Computed properties of V3NiN (Pm-3m)

V3NiN was built from V3PtN (Pm-3m) by replacing Pt by Ni.

Our DFT code relaxed the cell in PBEsol, with our DFT code's soft PAW datasets, plane waves to 420 eV, Gaussian smearing of 0.1 eV. A copy was also relaxed with the hybrid HSE06 (our DFT code), the machine-learned potential MACE-MPA-0 and r2SCAN (our DFT code).

Computing times, on virtual CPUs of a shared AMD EPYC server
Method | k-points | One run
PBEsol (our DFT code) | 10×10×10 | 8.2 s on 1 CPU
r2SCAN (our DFT code) | 10×10×10 | 9.9 s on 1 CPU
HSE06 (our DFT code) | 8×8×8 | 52 s on 2 CPUs
RPA@r2SCAN (VASP) | n/a | not given
MACE-MPA-0 | n/a | under 1 s on 1 CPU
PBEsol+DMFT (w2dynamics) | 18×18×18 | not given
One run is the wall time to compute the 5-atom cell from scratch, at fixed geometry with those k-points, plus any analysis of its bands, orbitals and charges, which differs between methods. The RPA's time for a cell covers about twenty starts of its program, on the primitive cell and several k-meshes, which count as one run. DMFT's k-points and times are for primitive cells, which can have fewer atoms, and one run covers its bands and all the iterations of its loop.

A machine-learned potential finds that this structure, once disturbed, distorts and gains at least 39 meV per atom. The properties listed below are for a state with no moment on Ni. HSE06 tends to make a metal's bands too wide and its moments too large, so a GGA is often nearer to measurement. The density of states is a broadened average over interpolated bands, and can be 20% or more from the value at the Fermi level itself. A review of the runs doubts the formation energy, density of states, bulk modulus and shear modulus from r2SCAN (our DFT code) and HSE06 (our DFT code), as a missing or small moment may come from starting with too little spin, or none.

Property | PBEsol | HSE06 | MACE-MPA-0 | r2SCAN
Formation energy (eV/atom) | −0.625 | −0.556 | −0.552 | −0.590
Volume per atom (Å³) | 11.23 | 11.18 | 11.61 | 11.40
Bulk modulus (GPa) | 251 | 261 | 231 | 247
Density of states at E_F (states/eV per atom) | 0.96 | 0.40 | n/a | 0.88
Shear modulus (GPa) | 108 | 63 | 92 | 92
Debye temperature from elasticity (K) | 599 | 460 | 557 | 556
Highest phonon at Γ (cm⁻¹) | 797 | 812 | 606 | 780

It has no band gap in PBEsol, and the states at the Fermi level are mainly V d. It has none in HSE06 either. Dynamical mean-field theory (PBEsol+DMFT in w2dynamics; U = 8.9 eV and J = 0.93 eV on Ni d; U = 5.8 eV and J = 0.64 eV on V d; a static U of 6 eV on N p) describes the paramagnet at 600 K. Such results depend on U and J, and some true Mott insulators stay metals. The paramagnet is a Fermi liquid. It has a mass enhancement of 1.6 and no large unscreened d moment.

At 0 K, PBEsol finds no imaginary vibration at the zone centre, though MACE-MPA-0 finds it unstable, with imaginary vibration in a supercell of 40 atoms (down to 109i cm⁻¹). The RPA's numerical error is about 5 meV per atom in a crystal with a clear gap and 15 in one without, or at times three times that, so it doesn't resolve smaller differences. Its formation energies count from magnetic elements whose own energies can be 0.1 to 0.2 eV per atom off. In RPA@r2SCAN (VASP), at the PBEsol geometry and so with some strain energy, this crystal's formation energy from the elements is −0.556 eV/atom.

The crystal is cubic (Pm-3m). Its primitive cell in extended XYZ format, in Å:
5
Lattice="3.8291 0 0 0 3.8291 0 0 0 3.8291" pbc="T T T"
N 1.915 1.915 1.915
V 0 1.915 1.915
V 1.915 0 1.915
V 1.915 1.915 0
Ni 0 0 0